Crystal record: Si3Sb4 (P31c)

This crystal was derived from Ge3N4 (P31c) by replacing Ge by Si, then replacing N by Sb.

Method
Structure relaxed by PBEsol in our DFT code. Relaxed separately: the machine-learned potential PET-OMat-S.

Computing times, on virtual CPUs of a shared Intel Xeon (Granite Rapids) server
Method | k-points | One run
PBEsol (our DFT code) | 3×3×3 | 3.9 min on 2 CPUs
r2SCAN+D3(BJ) (VASP) | 3×3×3 | not given
HSEsol (our DFT code) | 2×2×2 | 8.1 min on 4 CPUs
PET-OMat-S | n/a | under 1 s on 1 CPU
One run is the wall time to compute the 28-atom cell from scratch, at fixed geometry with those k-points, plus any analysis of its bands, orbitals and charges, which differs between methods.

An atom moved by 1.2 Å as the cell relaxed, so its bonds may not be those that it was built with.

Properties
Property | Method and value
Formation energy (eV/atom) | PBEsol gives 0.307, PET-OMat-S gives 0.300
Volume per atom (Å³) | PBEsol gives 28.60, PET-OMat-S gives 30.20
Bulk modulus (GPa) | PBEsol gives 29, PET-OMat-S gives 36
Highest TO phonon at Γ (cm⁻¹) | PBEsol gives 340, PET-OMat-S gives 331

It has no band gap in PBEsol.

Stability
At 0 K, PBEsol finds no imaginary vibration at the zone centre. In PBEsol it is unstable against its elements.

Structure
Trigonal, P31c (No. 159), with a = 10.923 Å, c = 7.750 Å
Sb 6c (0.3078, 0.3903, 0.313), 6c (0.0001, 0.3206, 0.448), 2a (0, 0, 0.177), 2b (2/3, 1/3, 0.072)
Si 6c (0.1821, 0.2453, 0.036), 6c (0.5063, 0.0804, 0.203)

Si has 4 Sb at 2.59 to 2.68 Å.